Relaxed structures: CoI3

A uniaxial stress strained CoI3 along [010]. Positive strain is tensile. The atoms and the rest of the lattice relaxed, so that the only stress is the imposed one.

CoI3 (C2/m), relaxed in r2SCAN+rVV10 (VASP):
{"group": "C2/m", "cell": {"a": 6.653, "b": 11.512, "c": 6.81, "beta": 107.5}, "sites": [["Co", "4g", 0, 0.1668, 0], ["I", "4i", 0.2103, 0, 0.2286], ["I", "8j", 0.2482, 0.3209, 0.2249]]}

CoI3 (C2/m), relaxed in rev-vdW-DF2 (VASP):
{"group": "C2/m", "cell": {"a": 6.627, "b": 11.472, "c": 6.718, "beta": 107.39}, "sites": [["Co", "4g", 0, 0.1667, 0], ["I", "4i", 0.212, 0, 0.2307], ["I", "8j", 0.247, 0.3216, 0.2274]]}

CoI3 (C2/m), relaxed in LDA (SIESTA):
{"group": "C2/m", "cell": {"a": 6.452, "b": 11.174, "c": 6.367, "beta": 107.63}, "sites": [["Co", "4g", 0, 0.1666, 0], ["I", "4i", 0.2185, 0, 0.2377], ["I", "8j", 0.2463, 0.3237, 0.2352]]}

CoI3 (C2/m), -1.6% uniaxial strain along [010], relaxed in r2SCAN+rVV10 (VASP):
{"group": "C2/m", "cell": {"a": 6.674, "b": 11.324, "c": 6.834, "beta": 107.64}, "sites": [["Co", "4g", 0, 0.1671, 0], ["I", "4i", 0.2122, 0, 0.2292], ["I", "8j", 0.2495, 0.3223, 0.2248]]}

CoI3 (C2/m), -1.6% uniaxial strain along [010], relaxed in rev-vdW-DF2 (VASP):
{"group": "C2/m", "cell": {"a": 6.653, "b": 11.289, "c": 6.742, "beta": 107.52}, "sites": [["Co", "4g", 0, 0.1671, 0], ["I", "4i", 0.2135, 0, 0.2315], ["I", "8j", 0.2485, 0.323, 0.2272]]}

CoI3 (C2/m), -1.6% uniaxial strain along [010], relaxed in LDA (SIESTA):
{"group": "C2/m", "cell": {"a": 6.477, "b": 10.996, "c": 6.398, "beta": 107.79}, "sites": [["Co", "4g", 0, 0.1671, 0], ["I", "4i", 0.2203, 0, 0.2381], ["I", "8j", 0.248, 0.325, 0.2351]]}

CoI3 (C2/m), -0.8% uniaxial strain along [010], relaxed in r2SCAN+rVV10 (VASP):
{"group": "C2/m", "cell": {"a": 6.662, "b": 11.417, "c": 6.821, "beta": 107.58}, "sites": [["Co", "4g", 0, 0.1669, 0], ["I", "4i", 0.2114, 0, 0.2289], ["I", "8j", 0.2489, 0.3216, 0.2249]]}

CoI3 (C2/m), -0.8% uniaxial strain along [010], relaxed in rev-vdW-DF2 (VASP):
{"group": "C2/m", "cell": {"a": 6.64, "b": 11.38, "c": 6.728, "beta": 107.47}, "sites": [["Co", "4g", 0, 0.1669, 0], ["I", "4i", 0.2128, 0, 0.2312], ["I", "8j", 0.2478, 0.3223, 0.2274]]}

CoI3 (C2/m), -0.8% uniaxial strain along [010], relaxed in LDA (SIESTA):
{"group": "C2/m", "cell": {"a": 6.465, "b": 11.085, "c": 6.383, "beta": 107.69}, "sites": [["Co", "4g", 0, 0.1669, 0], ["I", "4i", 0.2193, 0, 0.2379], ["I", "8j", 0.2471, 0.3244, 0.2351]]}

CoI3 (C2/m), +0.8% uniaxial strain along [010], relaxed in r2SCAN+rVV10 (VASP):
{"group": "C2/m", "cell": {"a": 6.639, "b": 11.601, "c": 6.795, "beta": 107.46}, "sites": [["Co", "4g", 0, 0.1665, 0], ["I", "4i", 0.2099, 0, 0.2284], ["I", "8j", 0.2476, 0.3202, 0.2251]]}

CoI3 (C2/m), +0.8% uniaxial strain along [010], relaxed in rev-vdW-DF2 (VASP):
{"group": "C2/m", "cell": {"a": 6.615, "b": 11.564, "c": 6.7, "beta": 107.35}, "sites": [["Co", "4g", 0, 0.1665, 0], ["I", "4i", 0.2113, 0, 0.2307], ["I", "8j", 0.2464, 0.3209, 0.2276]]}

CoI3 (C2/m), +0.8% uniaxial strain along [010], relaxed in LDA (SIESTA):
{"group": "C2/m", "cell": {"a": 6.439, "b": 11.264, "c": 6.354, "beta": 107.53}, "sites": [["Co", "4g", 0, 0.1664, 0], ["I", "4i", 0.2176, 0, 0.2376], ["I", "8j", 0.2454, 0.3231, 0.2352]]}

CoI3 (C2/m), +1.6% uniaxial strain along [010], relaxed in r2SCAN+rVV10 (VASP):
{"group": "C2/m", "cell": {"a": 6.628, "b": 11.693, "c": 6.783, "beta": 107.4}, "sites": [["Co", "4g", 0, 0.1664, 0], ["I", "4i", 0.2092, 0, 0.2281], ["I", "8j", 0.2471, 0.3195, 0.2252]]}

CoI3 (C2/m), +1.6% uniaxial strain along [010], relaxed in rev-vdW-DF2 (VASP):
{"group": "C2/m", "cell": {"a": 6.603, "b": 11.656, "c": 6.687, "beta": 107.29}, "sites": [["Co", "4g", 0, 0.1663, 0], ["I", "4i", 0.2106, 0, 0.2305], ["I", "8j", 0.2458, 0.3202, 0.2278]]}

CoI3 (C2/m), +1.6% uniaxial strain along [010], relaxed in LDA (SIESTA):
{"group": "C2/m", "cell": {"a": 6.426, "b": 11.353, "c": 6.34, "beta": 107.47}, "sites": [["Co", "4g", 0, 0.1661, 0], ["I", "4i", 0.2169, 0, 0.2374], ["I", "8j", 0.2447, 0.3224, 0.2353]]}

CoI3 (C2/m), +1.6% uniaxial strain along [010], other dimensions held, relaxed in r2SCAN+rVV10 (VASP):
{"group": "C2/m", "cell": {"a": 6.65, "b": 11.693, "c": 6.806, "beta": 107.46}, "sites": [["Co", "4g", 0, 0.1664, 0], ["I", "4i", 0.2085, 0, 0.2275], ["I", "8j", 0.2475, 0.3194, 0.2244]]}

CoI3 (C2/m), +1.6% uniaxial strain along [010], other dimensions held, relaxed in rev-vdW-DF2 (VASP):
{"group": "C2/m", "cell": {"a": 6.628, "b": 11.656, "c": 6.714, "beta": 107.39}, "sites": [["Co", "4g", 0, 0.1664, 0], ["I", "4i", 0.2102, 0, 0.2296], ["I", "8j", 0.2466, 0.32, 0.2269]]}

CoI3 (C2/m), +1.6% uniaxial strain along [010], other dimensions held, relaxed in LDA (SIESTA):
{"group": "C2/m", "cell": {"a": 6.452, "b": 11.353, "c": 6.368, "beta": 107.63}, "sites": [["Co", "4g", 0, 0.1663, 0], ["I", "4i", 0.2167, 0, 0.2364], ["I", "8j", 0.246, 0.3221, 0.2346]]}
